Relaxed structures: AgCu2AuSn2

Shear strain was applied to AgCu2AuSn2 between [110] and [001]. The strain is the decrease of the right angle between them, in hundredths of a radian. Only the atoms relaxed in the strained cells.

AgCu2AuSn2 (I4mm), relaxed in r2SCAN (our DFT code) (doubtful: two programs disagree under PBEsol):
{"group": "I4mm", "cell": {"a": 4.158, "c": 12.631}, "sites": [["Ag", "2a", 0, 0, 0.8692], ["Au", "2a", 0, 0, 0.131], ["Cu", "4b", 0, 0.5, 0.4993], ["Sn", "2a", 0, 0, 0.3513], ["Sn", "2a", 0, 0, 0.65]]}

AgCu2AuSn2 (I4mm), relaxed in HSE06 (our DFT code):
{"group": "I4mm", "cell": {"a": 4.15, "c": 12.829}, "sites": [["Ag", "2a", 0, 0, 0.8674], ["Au", "2a", 0, 0, 0.1329], ["Cu", "4b", 0, 0.5, 0.4996], ["Sn", "2a", 0, 0, 0.3497], ["Sn", "2a", 0, 0, 0.6507]]}

AgCu2AuSn2 (I4mm), relaxed in vdW-DF-cx (SIESTA):
{"group": "I4mm", "cell": {"a": 4.132, "c": 12.804}, "sites": [["Ag", "2a", 0, 0, 0.8713], ["Au", "2a", 0, 0, 0.1286], ["Cu", "4b", 0, 0.5, 0.4992], ["Sn", "2a", 0, 0, 0.3469], ["Sn", "2a", 0, 0, 0.6547]]}

AgCu2AuSn2 (I4mm), +1.8% shear strain between [110] and [001], relaxed in r2SCAN (our DFT code) (doubtful: two programs disagree under PBEsol):
{"group": "Cm", "cell": {"a": 5.881, "b": 5.881, "c": 6.918, "beta": 114.12}, "sites": [["Ag", "2a", 0.3736, 0.5, 0.7381], ["Au", "2a", 0.1261, 0, 0.2622], ["Cu", "4b", 0.2495, 0.2496, 0.9986], ["Sn", "2a", 0.145, 0.5, 0.2999], ["Sn", "2a", 0.3564, 0, 0.7026]]}

AgCu2AuSn2 (I4mm), +1.8% shear strain between [110] and [001], relaxed in PBEsol (our DFT code) (doubtful: two programs disagree under PBEsol):
{"group": "Cm", "cell": {"a": 5.811, "b": 5.811, "c": 6.903, "beta": 113.85}, "sites": [["Ag", "2a", 0.3744, 0.5, 0.7396], ["Au", "2a", 0.1252, 0, 0.2605], ["Cu", "4b", 0.2495, 0.2496, 0.9985], ["Sn", "2a", 0.1475, 0.5, 0.3054], ["Sn", "2a", 0.354, 0, 0.6974]]}

AgCu2AuSn2 (I4mm), +1.8% shear strain between [110] and [001], relaxed in HSE06 (our DFT code):
{"group": "Cm", "cell": {"a": 5.871, "b": 5.87, "c": 7.006, "beta": 113.74}, "sites": [["Ag", "2a", 0.3729, 0.5, 0.7347], ["Au", "2a", 0.1273, 0, 0.266], ["Cu", "4b", 0.2497, 0.2499, 0.9992], ["Sn", "2a", 0.1449, 0.5, 0.3015], ["Sn", "2a", 0.3555, 0, 0.6995]]}

AgCu2AuSn2 (I4mm), +1.8% shear strain between [110] and [001], relaxed in vdW-DF-cx (SIESTA):
{"group": "Cm", "cell": {"a": 5.844, "b": 5.843, "c": 6.99, "beta": 113.67}, "sites": [["Ag", "2a", 0.3765, 0.5, 0.7425], ["Au", "2a", 0.1228, 0, 0.2573], ["Cu", "4b", 0.2495, 0.2495, 0.9984], ["Sn", "2a", 0.1488, 0.5, 0.3095], ["Sn", "2a", 0.353, 0, 0.6937]]}

AgCu2AuSn2 (I4mm), +3.6% shear strain between [110] and [001], relaxed in r2SCAN (our DFT code) (doubtful: two programs disagree under PBEsol):
{"group": "Cm", "cell": {"a": 5.882, "b": 5.881, "c": 6.871, "beta": 113.26}, "sites": [["Ag", "2a", 0.3779, 0.5, 0.7375], ["Au", "2a", 0.1212, 0, 0.2629], ["Cu", "4b", 0.2497, 0.2492, 0.9986], ["Sn", "2a", 0.1398, 0.5, 0.2996], ["Sn", "2a", 0.3617, 0, 0.7029]]}

AgCu2AuSn2 (I4mm), +3.6% shear strain between [110] and [001], relaxed in PBEsol (our DFT code) (doubtful: two programs disagree under PBEsol):
{"group": "Cm", "cell": {"a": 5.812, "b": 5.811, "c": 6.856, "beta": 113.0}, "sites": [["Ag", "2a", 0.3789, 0.5, 0.739], ["Au", "2a", 0.1204, 0, 0.2611], ["Cu", "4b", 0.2496, 0.2495, 0.9985], ["Sn", "2a", 0.1421, 0.5, 0.3052], ["Sn", "2a", 0.3593, 0, 0.6976]]}

AgCu2AuSn2 (I4mm), +3.6% shear strain between [110] and [001], relaxed in HSE06 (our DFT code):
{"group": "Cm", "cell": {"a": 5.871, "b": 5.87, "c": 6.958, "beta": 112.88}, "sites": [["Ag", "2a", 0.3782, 0.5, 0.7342], ["Au", "2a", 0.1216, 0, 0.2665], ["Cu", "4b", 0.2498, 0.2499, 0.9992], ["Sn", "2a", 0.1393, 0.5, 0.3016], ["Sn", "2a", 0.3612, 0, 0.6994]]}

AgCu2AuSn2 (I4mm), +3.6% shear strain between [110] and [001], relaxed in vdW-DF-cx (SIESTA):
{"group": "Cm", "cell": {"a": 5.844, "b": 5.843, "c": 6.942, "beta": 112.81}, "sites": [["Ag", "2a", 0.3812, 0.5, 0.7418], ["Au", "2a", 0.1172, 0, 0.258], ["Cu", "4b", 0.2498, 0.2488, 0.9985], ["Sn", "2a", 0.1429, 0.5, 0.3091], ["Sn", "2a", 0.3592, 0, 0.694]]}

AgCu2AuSn2 (I4mm), +5.4% shear strain between [110] and [001], relaxed in r2SCAN (our DFT code) (doubtful: two programs disagree under PBEsol):
{"group": "Cm", "cell": {"a": 5.883, "b": 5.881, "c": 6.823, "beta": 112.4}, "sites": [["Ag", "2a", 0.3822, 0.5, 0.7365], ["Au", "2a", 0.1163, 0, 0.2639], ["Cu", "4b", 0.2499, 0.2487, 0.9986], ["Sn", "2a", 0.1345, 0.5, 0.2991], ["Sn", "2a", 0.3672, 0, 0.7032]]}

AgCu2AuSn2 (I4mm), +5.4% shear strain between [110] and [001], relaxed in PBEsol (our DFT code) (doubtful: two programs disagree under PBEsol):
{"group": "Cm", "cell": {"a": 5.813, "b": 5.811, "c": 6.809, "beta": 112.13}, "sites": [["Ag", "2a", 0.3833, 0.5, 0.7381], ["Au", "2a", 0.1156, 0, 0.262], ["Cu", "4b", 0.2498, 0.2492, 0.9986], ["Sn", "2a", 0.1368, 0.5, 0.3049], ["Sn", "2a", 0.3647, 0, 0.6979]]}

AgCu2AuSn2 (I4mm), +5.4% shear strain between [110] and [001], relaxed in HSE06 (our DFT code):
{"group": "Cm", "cell": {"a": 5.873, "b": 5.87, "c": 6.911, "beta": 112.01}, "sites": [["Ag", "2a", 0.383, 0.5, 0.7333], ["Au", "2a", 0.1166, 0, 0.2673], ["Cu", "4b", 0.25, 0.2497, 0.9993], ["Sn", "2a", 0.1339, 0.5, 0.3014], ["Sn", "2a", 0.3666, 0, 0.6995]]}

AgCu2AuSn2 (I4mm), +5.4% shear strain between [110] and [001], relaxed in vdW-DF-cx (SIESTA):
{"group": "Cm", "cell": {"a": 5.845, "b": 5.843, "c": 6.895, "beta": 111.95}, "sites": [["Ag", "2a", 0.3859, 0.5, 0.7407], ["Au", "2a", 0.1123, 0, 0.2591], ["Cu", "4b", 0.2499, 0.2487, 0.9985], ["Sn", "2a", 0.1369, 0.5, 0.3086], ["Sn", "2a", 0.3651, 0, 0.6945]]}
